Relaxed structures: CaCu2O3

One point defect at a time was put into CaCu2O3: O vacancy (4-fold site); Ca vacancy; Cu vacancy. The perfect cell has 24 atoms. Its lattice was held, and the atoms relaxed.

A neutral O vacancy (4-fold site) in CaCu2O3 (Pmmn), 24-atom cell, relaxed in PBE (VASP):
{"group": "Amm2", "cell": {"a": 10.128, "b": 8.287, "c": 7.348}, "sites": [["Ca", "2b", 0.5, 0, 0.4611], ["Ca", "2b", 0.5, 0, 0.9629], ["Ca", "4d", 0, 0.2474, 0.0316], ["Cu", "4c", 0.1419, 0, 0.7828], ["Cu", "4c", 0.1644, 0, 0.3096], ["Cu", "8f", 0.3321, 0.2448, 0.7015], ["O", "2a", 0, 0, 0.4211], ["O", "4c", 0.3353, 0, 0.218], ["O", "4c", 0.3394, 0, 0.7166], ["O", "4e", 0.5, 0.2491, 0.0911], ["O", "8f", 0.1512, 0.2269, 0.78]]}

A neutral Ca vacancy in CaCu2O3 (Pmmn), 24-atom cell, relaxed in PBE (VASP):
{"group": "Amm2", "cell": {"a": 10.128, "b": 8.287, "c": 7.348}, "sites": [["Ca", "2a", 0, 0, 0.2994], ["Ca", "4e", 0.5, 0.2468, 0.6946], ["Cu", "4c", 0.3354, 0, 0.4254], ["Cu", "4c", 0.3392, 0, 0.9478], ["Cu", "8f", 0.16, 0.249, 0.5584], ["O", "2b", 0.5, 0, 0.3111], ["O", "2b", 0.5, 0, 0.82], ["O", "4c", 0.169, 0, 0.5255], ["O", "4c", 0.1832, 0, 0.0791], ["O", "4d", 0, 0.2499, 0.6725], ["O", "8f", 0.3345, 0.2491, 0.4609]]}

A neutral Cu vacancy in CaCu2O3 (Pmmn), 24-atom cell, relaxed in PBE (VASP):
23
Lattice="-4.1434 0 -3.6738 4.1434 0 -3.6738 0 -10.1281 0" pbc="T T T"
Cu 0 -6.812 -6.776
Ca 0 -0.072 -5.906
O 0 -5.522 -5.486
Ca -2.094 -4.937 -5.166
Ca 2.094 -4.937 -5.166
O -2.058 -0.006 -4.959
O 2.058 -0.006 -4.959
Cu -2.077 -8.453 -4.134
Cu 2.077 -8.453 -4.134
Cu -2.166 -1.676 -4.089
Cu 2.166 -1.676 -4.089
O 0 -8.452 -4.006
O 0 -1.647 -3.976
Cu 0 -6.626 -3.473
O -2.189 -6.714 -3.407
O 2.189 -6.714 -3.407
O -1.866 -3.383 -3.378
O 1.866 -3.383 -3.378
Cu 0 -3.385 -3.305
O 0 -5.043 -2.479
Ca 0 -10.127 -2.207
O 0 -8.461 -0.36
O 0 -1.52 -0.373
